Relaxed structures: HfTi2Nb3C5N

Shear strain was applied to HfTi2Nb3C5N between [001] and [010]. The strain is the decrease of the right angle between them, in hundredths of a radian. Indices refer to the conventional cell of the ordered crystal (Cm). Only the atoms relaxed in the strained cells.

HfTi2Nb3C5N (Cm), +2.25% shear strain between [001] and [010], relaxed in PBEsol:
12
Lattice="0.0352 3.1276 0 6.2646 0.0705 0 -1.5626 -1.5812 -6.5999" pbc="T T T"
Hf 4.719 0.053 -6.573
C 0.056 1.564 -6.578
C 1.537 0.021 -4.402
N 4.734 0.043 -4.353
Ti 0.09 1.593 -4.388
Nb 3.101 1.575 -4.371
Nb 1.577 0.025 -2.219
Ti 4.715 0.046 -2.24
C -0.005 1.57 -2.248
C 3.2 1.596 -2.207
C 4.68 0.052 -0.012
Nb 3.152 1.598 -0.009

HfTi2Nb3C5N (Cm), +4.5% shear strain between [001] and [010], relaxed in PBEsol:
12
Lattice="0.0704 3.1276 0 6.2646 0.141 0 -1.5802 -1.5986 -6.5999" pbc="T T T"
Hf 4.72 0.106 -6.575
C 0.074 1.564 -6.578
C 1.537 0.041 -4.402
N 4.729 0.085 -4.354
Ti 0.113 1.622 -4.387
Nb 3.116 1.587 -4.372
Nb 1.578 0.05 -2.219
Ti 4.713 0.092 -2.238
C 0.014 1.576 -2.248
C 3.217 1.628 -2.207
C 4.68 0.105 -0.012
Nb 3.17 1.633 -0.008

HfTi2Nb3C5N (Cm), +6.75% shear strain between [001] and [010], relaxed in PBEsol:
12
Lattice="0.1056 3.1276 0 6.2646 0.2114 0 -1.5978 -1.6159 -6.5999" pbc="T T T"
Hf 4.72 0.159 -6.577
C 0.093 1.566 -6.578
C 1.538 0.062 -4.402
N 4.722 0.125 -4.355
Nb 3.129 1.602 -4.372
Ti 0.139 1.65 -4.386
Nb 1.581 0.075 -2.221
Ti 4.708 0.137 -2.236
C 0.034 1.583 -2.248
C 3.234 1.659 -2.206
C 4.68 0.156 -0.013
Nb 3.188 1.669 -0.006
